Crystal record: Ti3Ni2Al4 (C222)

This crystal was modelled from W3Cu2Al4 (C222; itself made from WAl2 by substitution) by replacing Cu by Ni, then replacing W by Ti.

How was it computed?
The geometry is from PBEsol (GPAW, 600 eV cutoff) under symmetry constraints. Values from the machine-learned potential SevenNet-l3i5 follow a separate relaxation.

Computing times, on virtual CPUs of a shared server
Method | k-points | One run
PBEsol (GPAW) | 7×7×5 | 3.1 min on 2 CPUs
SevenNet-l3i5 | n/a | under 1 s on 1 CPU
One run is the wall time to compute the 9-atom cell from scratch, at fixed geometry with those k-points, plus any analysis of its bands, orbitals and charges, which differs between methods.

A machine-learned potential finds that this structure, once disturbed, distorts and gains at least 138 meV per atom. The density of states is a broadened average over interpolated bands, and can be 20% or more from the value at the Fermi level itself. The properties listed below are for a state with no moment on Ni.

Where are the atoms?
data_Ti3Ni2Al4
_symmetry_space_group_name_H-M 'C222'
_symmetry_Int_Tables_number 21
_cell_length_a 4.671
_cell_length_b 8.546
_cell_length_c 6.638
_cell_angle_alpha 90
_cell_angle_beta 90
_cell_angle_gamma 90
loop_
_atom_site_label
_atom_site_fract_x
_atom_site_fract_y
_atom_site_fract_z
Al1 0.25 0.0889 0.3396
Ni1 0 0.1461 0
Ti1 0 0.5 0
Ti2 0.25 0.25 0.701

What does the calculation predict?
Property | PBEsol | SevenNet-l3i5
Formation energy (eV/atom) | −0.202 | −0.294
Volume per atom (Å³) | 14.72 | 15.16
Density of states at E_F (states/eV per atom) | 0.87 | n/a

It has no band gap in PBEsol, and the states at the Fermi level are mainly Ti d.

What is known of its stability?
At 0 K, SevenNet-l3i5 finds it unstable, with imaginary vibration at the zone centre (down to 99i cm⁻¹).